Computed properties of Au2CuClBr2 (P3m1)

This crystal was derived from Ag2CuClBr2 (P3m1; itself made from AgBr by substitution) by replacing Ag by Au.

VASP relaxed the cell in PBE, with PBE PAW potentials (Cl, Cu, Br, Au), a 520 eV cutoff, Gaussian smearing of 0.1 eV. A copy was also relaxed with the machine-learned potential PET-OMat-S.

Computing times, on virtual CPUs of a shared server
Method | k-points | One run
PBE (VASP) | 11×11×4 | 2.5 min on 1 CPU
PET-OMat-S | n/a | under 1 s on 1 CPU
One run is the wall time to compute the 6-atom cell from scratch, at fixed geometry with those k-points, plus any analysis of its bands, orbitals and charges, which differs between methods.

A machine-learned potential finds that this structure, once disturbed, distorts and gains at least 254 meV per atom. The density of states is a broadened average over interpolated bands, and can be 20% or more from the value at the Fermi level itself. The orbitals' densities at the program's own Fermi level add up to more than the PBE density of states. Two such values in three are over 10% too low, and some by half. The formation energy's elemental references include the Br2 molecule.

The crystal is trigonal (P3m1). Its primitive cell in POSCAR format:
Au2CuClBr2
1.0
3.83 0 0
-1.915 3.3168 0
0 0 10.3167
Cl Cu Br Au
1 1 2 2
Direct
0 0 0.4705
0.3333 0.6667 0.3425
0.3333 0.6667 0.8282
0.6667 0.3333 0.1947
0 0 0.0066
0.6667 0.3333 0.6575

Formation energy (eV/atom): PBE gives 0.049, PET-OMat-S gives −0.030
Volume per atom (Å³): PBE gives 21.84, PET-OMat-S gives 21.74
Density of states at E_F (states/eV per atom): PBE gives 0.30

It has no band gap in PBE, and the states at the Fermi level are mainly Cu d and Au d.

At 0 K, PET-OMat-S finds it unstable, with imaginary vibration at the zone centre (down to 80i cm⁻¹). In PBE it is unstable against its elements.